Relaxed structures: Rb2SbCl6

Films of Rb2SbCl6 with (111) faces were cut to different thicknesses. Each has the bulk's composition, and bare surfaces. The in-plane lattice was held at the bulk's, and all atoms relaxed.

Rb2SbCl6 (Fm-3m), relaxed in r2SCAN+rVV10:
{"group": "Fm-3m", "cell": {"a": 10.054}, "sites": [["Cl", "24e", 0, 0, 0.2499], ["Rb", "8c", 0.25, 0.25, 0.25], ["Sb", "4a", 0, 0, 0]]}

The (111) surface of Rb2SbCl6 (Fm-3m), 5.8 Å film, relaxed in r2SCAN:
9
Lattice="7.2211 0 0 -3.6106 6.2537 0 0 0 15.9193" pbc="T T F"
Cl -1.801 3.129 6.527
Cl 1.801 3.129 6.527
Cl 0 6.249 6.527
Rb 0 0 6.711
Sb 0 4.169 7.96
Rb 3.611 2.085 9.209
Cl 0 2.089 9.392
Cl -1.801 5.209 9.392
Cl 1.801 5.209 9.392

The (111) surface of Rb2SbCl6 (Fm-3m), 5.8 Å film, relaxed in PBEsol:
9
Lattice="7.1507 0 0 -3.5754 6.1927 0 0 0 15.9193" pbc="T T F"
Cl 3.575 0.013 6.534
Cl 1.799 3.09 6.534
Cl 5.351 3.09 6.534
Rb 0 0 6.739
Sb 0 4.128 7.96
Rb 3.575 2.064 9.18
Cl 0 2.051 9.385
Cl -1.799 5.167 9.385
Cl 1.799 5.167 9.385

The (111) surface of Rb2SbCl6 (Fm-3m), 5.8 Å film, relaxed in r2SCAN+rVV10:
9
Lattice="7.1089 0 0 -3.5545 6.1565 0 0 0 15.9193" pbc="T T F"
Cl 3.554 0.02 6.526
Cl 1.794 3.068 6.526
Cl 5.315 3.068 6.526
Rb 0 0 6.692
Sb 0 4.104 7.96
Rb 3.554 2.052 9.227
Cl 0 2.032 9.393
Cl -1.794 5.14 9.393
Cl 1.794 5.14 9.393

The (111) surface of Rb2SbCl6 (Fm-3m), 11.7 Å film, relaxed in r2SCAN:
18
Lattice="7.2211 0 0 -3.6106 6.2537 0 0 0 21.7578" pbc="T T F"
Cl 3.611 0.011 6.498
Cl 1.815 3.121 6.498
Cl 5.407 3.121 6.498
Rb 0 0 6.721
Sb 0 4.169 7.881
Cl 0 2.125 9.38
Rb 3.611 2.085 9.426
Cl -1.771 5.191 9.38
Cl 1.771 5.191 9.38
Rb 0 4.169 12.332
Cl 1.84 1.062 12.377
Cl 5.381 1.062 12.377
Cl 3.611 4.129 12.377
Sb 3.611 2.085 13.877
Rb 0 0 15.037
Cl -1.796 3.132 15.26
Cl 1.796 3.132 15.26
Cl 0 6.243 15.26

The (111) surface of Rb2SbCl6 (Fm-3m), 11.7 Å film, relaxed in PBEsol:
18
Lattice="7.1507 0 0 -3.5754 6.1927 0 0 0 21.7578" pbc="T T F"
Cl 3.575 0.032 6.534
Cl 1.816 3.08 6.534
Cl 5.335 3.08 6.534
Rb 0 0 6.779
Sb 0 4.128 7.906
Cl 0 2.091 9.404
Rb 3.575 2.064 9.436
Cl -1.764 5.147 9.404
Cl 1.764 5.147 9.404
Rb 0 4.128 12.322
Cl 1.811 1.046 12.353
Cl 5.34 1.046 12.353
Cl 3.575 4.102 12.353
Sb 3.575 2.064 13.852
Rb 0 0 14.978
Cl -1.76 3.113 15.224
Cl 1.76 3.113 15.224
Cl 0 6.16 15.224

The (111) surface of Rb2SbCl6 (Fm-3m), 11.7 Å film, relaxed in r2SCAN+rVV10:
18
Lattice="7.1089 0 0 -3.5545 6.1565 0 0 0 21.7578" pbc="T T F"
Cl 3.554 0.035 6.535
Cl 1.807 3.061 6.535
Cl 5.302 3.061 6.535
Rb 0 0 6.741
Sb 0 4.104 7.92
Cl 0 2.067 9.416
Cl -1.764 5.123 9.416
Cl 1.764 5.123 9.416
Rb 3.554 2.052 9.451
Cl 1.79 1.034 12.341
Cl 5.319 1.034 12.341
Rb 0 4.104 12.307
Cl 3.554 4.09 12.341
Sb 3.554 2.052 13.838
Rb 0 0 15.016
Cl -1.747 3.096 15.223
Cl 1.747 3.096 15.223
Cl 0 6.122 15.223

The (111) surface of Rb2SbCl6 (Fm-3m), 17.5 Å film, relaxed in r2SCAN:
27
Lattice="7.2211 0 0 -3.6106 6.2537 0 0 0 27.5964" pbc="T T F"
Cl 3.611 0.012 6.471
Cl 1.816 3.121 6.471
Cl 5.405 3.121 6.471
Rb 0 0 6.696
Sb 0 4.169 7.855
Cl 0 2.123 9.359
Rb 3.611 2.085 9.371
Cl -1.772 5.192 9.359
Cl 1.772 5.192 9.359
Cl 1.832 1.058 12.35
Cl 5.389 1.058 12.35
Cl 3.611 4.138 12.35
Rb 0 4.169 12.298
Sb 3.611 2.085 13.798
Cl 3.611 0.031 15.246
Cl 1.832 3.111 15.246
Cl 5.389 3.111 15.246
Rb 0 0 15.299
Cl 0 2.047 18.238
Rb 3.611 2.085 18.225
Cl -1.838 5.23 18.238
Cl 1.838 5.23 18.238
Sb 0 0 19.741
Rb 0 4.169 20.901
Cl 1.816 1.048 21.126
Cl 5.405 1.048 21.126
Cl 3.611 4.157 21.126

The (111) surface of Rb2SbCl6 (Fm-3m), 17.5 Å film, relaxed in PBEsol:
27
Lattice="7.1507 0 0 -3.5754 6.1927 0 0 0 27.5964" pbc="T T F"
Cl 3.575 0.034 6.532
Cl 1.817 3.079 6.532
Cl 5.334 3.079 6.532
Rb 0 0 6.777
Sb 0 4.128 7.905
Cl 0 2.09 9.407
Rb 3.575 2.064 9.41
Cl -1.766 5.148 9.407
Cl 1.766 5.148 9.407
Rb 0 4.128 12.31
Cl 1.8 1.039 12.353
Cl 5.351 1.039 12.353
Cl 3.575 4.114 12.353
Sb 3.575 2.064 13.798
Cl 3.575 0.014 15.244
Cl 1.8 3.089 15.244
Cl 5.351 3.089 15.244
Rb 0 0 15.286
Cl 0 2.039 18.19
Rb 3.575 2.064 18.186
Cl -1.81 5.173 18.19
Cl 1.81 5.173 18.19
Sb 0 0 19.692
Rb 0 4.128 20.819
Cl 1.817 1.049 21.065
Cl 5.334 1.049 21.065
Cl 3.575 4.095 21.065

The (111) surface of Rb2SbCl6 (Fm-3m), 17.5 Å film, relaxed in r2SCAN+rVV10:
27
Lattice="7.1089 0 0 -3.5545 6.1565 0 0 0 27.5964" pbc="T T F"
Cl 3.554 0.036 6.55
Cl 1.809 3.06 6.55
Cl 5.3 3.06 6.55
Rb 0 0 6.758
Sb 0 4.104 7.936
Cl 0 2.066 9.435
Rb 3.554 2.052 9.445
Cl -1.765 5.124 9.435
Cl 1.765 5.124 9.435
Rb 0 4.104 12.321
Cl 1.78 1.027 12.352
Cl 5.329 1.027 12.352
Cl 3.554 4.102 12.352
Sb 3.554 2.052 13.798
Cl 3.554 0.003 15.244
Cl 1.78 3.077 15.244
Cl 5.329 3.077 15.244
Rb 0 0 15.275
Cl 0 2.039 18.161
Rb 3.554 2.052 18.151
Cl -1.789 5.137 18.161
Cl 1.789 5.137 18.161
Sb 0 0 19.661
Rb 0 4.104 20.839
Cl 1.809 1.044 21.047
Cl 5.3 1.044 21.047
Cl 3.554 4.068 21.047
